Relaxed structures: TaWS2Se2

One point defect at a time was put into TaWS2Se2: W vacancy; Ta-on-W antisite; Se interstitial. The perfect cell has 24 atoms. Its lattice was held, and the atoms relaxed.

A neutral W vacancy in TaWS2Se2 (P-6m2), 24-atom cell, relaxed in PBE+D3(BJ) (GPAW):
{"group": "P-6m2", "cell": {"a": 6.564, "c": 12.403}, "sites": [["S", "2h", "1/3", "2/3", 0.1194], ["S", "6n", 0.3221, 0.161, 0.1241], ["Se", "2i", "2/3", "1/3", 0.3611], ["Se", "6n", 0.1669, 0.3339, 0.3594], ["Ta", "1d", "1/3", "2/3", 0.5], ["Ta", "3k", 0.3308, 0.1654, 0.5], ["W", "3j", 0.1584, 0.3168, 0]]}

A neutral Ta-on-W antisite in TaWS2Se2 (P-6m2), 24-atom cell, relaxed in PBE+D3(BJ) (GPAW):
{"group": "P-6m2", "cell": {"a": 6.564, "c": 12.403}, "sites": [["S", "2i", "2/3", "1/3", 0.1224], ["S", "6n", 0.1692, 0.3383, 0.1241], ["Se", "2g", 0, 0, 0.3602], ["Se", "6n", 0.5, 0, 0.3599], ["Ta", "1a", 0, 0, 0], ["Ta", "1f", "2/3", "1/3", 0.5], ["Ta", "3k", 0.1668, 0.3335, 0.5], ["W", "3j", 0.0009, 0.5004, 0]]}

A neutral Se interstitial in TaWS2Se2 (P-6m2), 24-atom cell, relaxed in PBE+D3(BJ) (GPAW):
{"group": "P3m1", "cell": {"a": 6.564, "c": 12.403}, "sites": [["S", "1a", 0, 0, 0.1341], ["S", "1a", 0, 0, 0.8864], ["S", "3d", 0.0009, 0.5005, 0.1329], ["S", "3d", 0.502, 0.0039, 0.8886], ["Se", "1b", "1/3", "2/3", 0.7112], ["Se", "1c", "2/3", "1/3", 0.3347], ["Se", "1c", "2/3", "1/3", 0.6313], ["Se", "3d", 0.1455, 0.2909, 0.6223], ["Se", "3d", 0.1687, 0.3374, 0.3466], ["Ta", "1b", "1/3", "2/3", 0.4867], ["Ta", "3d", 0.3527, 0.1764, 0.4805], ["W", "1b", "1/3", "2/3", 0.0103], ["W", "3d", 0.3318, 0.1659, 0.0108]]}
